Relaxed structures: Ag2Al2TeSe3

In Ag2Al2TeSe3, every Al atom was replaced by Ga or In. Each began in the structure of Ag2Al2TeSe3, and the atoms and the lattice relaxed within its symmetry.

Ag2Al2TeSe3 (C2), relaxed in LDA (VASP):
{"group": "C2", "cell": {"a": 12.628, "b": 5.897, "c": 5.973, "beta": 117.02}, "sites": [["Ag", "4c", 0.1321, 0.1115, 0.3715], ["Al", "4c", 0.1292, 0.636, 0.8902], ["Se", "2a", 0, 0.8549, 0], ["Se", "4c", 0.2497, 0.3791, 0.2207], ["Te", "2b", 0, 0.392, 0.5]]}

Ag2Ga2TeSe3 (C2), relaxed in HSE06 (our DFT code):
{"group": "C2", "cell": {"a": 12.77, "b": 6.067, "c": 6.179, "beta": 117.64}, "sites": [["Ag", "4c", 0.1317, 0.1123, 0.3714], ["Ga", "4c", 0.1283, 0.6343, 0.8874], ["Se", "2a", 0, 0.8489, 0], ["Se", "4c", 0.2499, 0.3798, 0.2136], ["Te", "2b", 0, 0.3983, 0.5]]}

Ag2Ga2TeSe3 (C2), relaxed in LDA (VASP):
{"group": "C2", "cell": {"a": 12.667, "b": 5.89, "c": 5.981, "beta": 117.09}, "sites": [["Ag", "4c", 0.1329, 0.1117, 0.373], ["Ga", "4c", 0.1279, 0.6353, 0.8876], ["Se", "2a", 0, 0.8598, 0], ["Se", "4c", 0.2495, 0.3786, 0.2233], ["Te", "2b", 0, 0.3891, 0.5]]}

Ag2In2TeSe3 (C2), relaxed in LDA (VASP):
{"group": "C2", "cell": {"a": 13.405, "b": 6.067, "c": 6.102, "beta": 116.46}, "sites": [["Ag", "4c", 0.132, 0.1139, 0.3699], ["In", "4c", 0.1276, 0.6352, 0.8863], ["Se", "2a", 0, 0.8825, 0], ["Se", "4c", 0.2499, 0.3781, 0.2492], ["Te", "2b", 0, 0.3631, 0.5]]}

Ag2Ga2TeSe3 (C2), held on the lattice of Ag2Al2TeSe3, relaxed in HSE06 (our DFT code):
{"group": "C2", "cell": {"a": 12.68, "b": 6.059, "c": 6.169, "beta": 117.64}, "sites": [["Ag", "4c", 0.1322, 0.1111, 0.3729], ["Ga", "4c", 0.1282, 0.6346, 0.8873], ["Se", "2a", 0, 0.8503, 0], ["Se", "4c", 0.2494, 0.3798, 0.2134], ["Te", "2b", 0, 0.3987, 0.5]]}

Ag2Ga2TeSe3 (C2), held on the lattice of Ag2Al2TeSe3, relaxed in PBEsol (our DFT code):
{"group": "C2", "cell": {"a": 12.682, "b": 5.961, "c": 6.048, "beta": 117.19}, "sites": [["Ag", "4c", 0.1328, 0.1109, 0.3734], ["Ga", "4c", 0.1279, 0.6352, 0.8873], ["Se", "2a", 0, 0.8588, 0], ["Se", "4c", 0.2492, 0.3789, 0.2214], ["Te", "2b", 0, 0.391, 0.5]]}

Ag2Ga2TeSe3 (C2), held on the lattice of Ag2Al2TeSe3, relaxed in r2SCAN (our DFT code):
{"group": "C2", "cell": {"a": 12.643, "b": 6.042, "c": 6.164, "beta": 117.66}, "sites": [["Ag", "4c", 0.1334, 0.1102, 0.3746], ["Ga", "4c", 0.1279, 0.6352, 0.8869], ["Se", "2a", 0, 0.8527, 0], ["Se", "4c", 0.249, 0.3797, 0.2137], ["Te", "2b", 0, 0.3972, 0.5]]}

Ag2Ga2TeSe3 (C2), held on the lattice of Ag2Al2TeSe3, relaxed in LDA (VASP):
{"group": "C2", "cell": {"a": 12.628, "b": 5.897, "c": 5.972, "beta": 117.02}, "sites": [["Ag", "4c", 0.1327, 0.1111, 0.3732], ["Ga", "4c", 0.128, 0.6354, 0.8877], ["Se", "2a", 0, 0.8601, 0], ["Se", "4c", 0.2493, 0.3786, 0.2232], ["Te", "2b", 0, 0.3897, 0.5]]}
